Relaxed structures: HfC

Films of HfC with (110) faces were cut to different thicknesses. Each has the bulk's composition, and bare surfaces. The in-plane lattice was held at the bulk's, and all atoms relaxed.

The (110) surface of HfC (Fm-3m), 4.9 Å film, relaxed in LDA (Quantum ESPRESSO):
6
Lattice="3.2362 0 0 0 4.5766 0 0 0 16.2374" pbc="T T F"
C 1.618 0 6.558
Hf 1.618 2.288 6.606
Hf 0 0 8.119
C 0 2.288 8.119
Hf 1.618 2.288 9.632
C 1.618 0 9.679

The (110) surface of HfC (Fm-3m), 6.5 Å film, relaxed in LDA (Quantum ESPRESSO):
8
Lattice="3.2362 0 0 0 4.5766 0 0 0 17.8562" pbc="T T F"
C 1.618 0 6.617
Hf 1.618 2.288 6.631
Hf 0 0 8.038
C 0 2.288 8.027
C 1.618 0 9.83
Hf 1.618 2.288 9.819
Hf 0 0 11.225
C 0 2.288 11.239

The (110) surface of HfC (Fm-3m), 8.1 Å film, relaxed in LDA (Quantum ESPRESSO):
10
Lattice="3.2362 0 0 0 4.5766 0 0 0 19.4749" pbc="T T F"
C 1.618 0 6.554
Hf 1.618 2.288 6.629
Hf 0 0 8.097
C 0 2.288 8.064
C 1.618 0 9.737
Hf 1.618 2.288 9.737
Hf 0 0 11.377
C 0 2.288 11.411
Hf 1.618 2.288 12.846
C 1.618 0 12.921

The (110) surface of HfC (Fm-3m), 9.7 Å film, relaxed in LDA (Quantum ESPRESSO):
12
Lattice="3.2362 0 0 0 4.5766 0 0 0 21.0936" pbc="T T F"
C 1.618 0 6.576
Hf 1.618 2.288 6.641
Hf 0 0 8.084
C 0 2.288 8.054
C 1.618 0 9.757
Hf 1.618 2.288 9.782
Hf 0 0 11.312
C 0 2.288 11.336
C 1.618 0 13.04
Hf 1.618 2.288 13.01
Hf 0 0 14.452
C 0 2.288 14.518
